NbVMo4 (P21/m)

This crystal was derived from VMo2 (P-3m1) by making a 2 + 2 superlattice of V and Nb (10-10) planes ({211} on the underlying cubic axes).

r2SCAN: meta-GGA DFT (our DFT code), gave the structure
HSE06: hybrid DFT (our DFT code), relaxed for itself
PBEsol: plane-wave DFT (our DFT code), relaxed for itself
HISS+SOC: hybrid DFT (our DFT code), at the r2SCAN geometry

Computing times, on virtual CPUs of a shared Intel Xeon server
Method | k-points | One run
r2SCAN (our DFT code) | 11×7×2 | 4.3 min on 1 CPU
r2SCAN (GPAW) | 11×7×2 | not given
PBEsol (our DFT code) | 11×7×2 | 3.2 min on 1 CPU
r2SCAN+SOC (our DFT code) | 11×7×2 | 6.2 min on 2 CPUs
HISS+SOC (our DFT code) | 10×7×2 | 17 min on 16 CPUs
HSE06 (our DFT code) | 10×7×2 | 2.3 min on 8 CPUs
One run is the wall time to compute the 12-atom cell from scratch, at fixed geometry with those k-points, plus any analysis of its bands, orbitals and charges, which differs between methods.

HSE06 tends to make a metal's bands too wide and its moments too large, so a GGA is often nearer to measurement. HISS+SOC tends to make a metal's bands too wide and its moments too large, so a GGA is often nearer to measurement. HISS is a doubly range-separated hybrid on PBE, with exact exchange only at middle range. The density of states is a broadened average over interpolated bands, and can be 20% or more from the value at the Fermi level itself.

Formation energy (eV/atom): r2SCAN gives −0.099, HSE06 gives −0.107, PBEsol gives −0.097
Volume per atom (Å³): r2SCAN gives 15.56, HSE06 gives 15.31, PBEsol gives 15.24
Bulk modulus (GPa): PBEsol gives 251
Density of states within 0.4 eV of E_F (states/eV per atom): r2SCAN gives 0.54, HSE06 gives 0.44, PBEsol gives 0.56, HISS+SOC gives 0.40
Shear modulus (GPa): PBEsol gives 102
Debye temperature from elasticity (K): PBEsol gives 438

It has no band gap in r2SCAN, and the states at the Fermi level are mainly Mo d and V d. It has none in HISS+SOC or HSE06 either. The machine-learned potential SevenNet-0 disagrees on the shear modulus, giving 35 GPa.

At 0 K, PBEsol finds no imaginary vibration at the zone centre.

Monoclinic, P21/m (No. 11), with a = 2.733 Å, b = 4.437 Å, c = 15.398 Å, β = 90.1°
Nb 2e (0.007, 1/4, 0.3709)
V 2e (0.007, 3/4, 0.1210)
Mo 2e (0.659, 1/4, 0.5427), 2e (0.667, 1/4, 0.0400), 2e (0.346, 1/4, 0.2009), 2e (0.328, 1/4, 0.7163)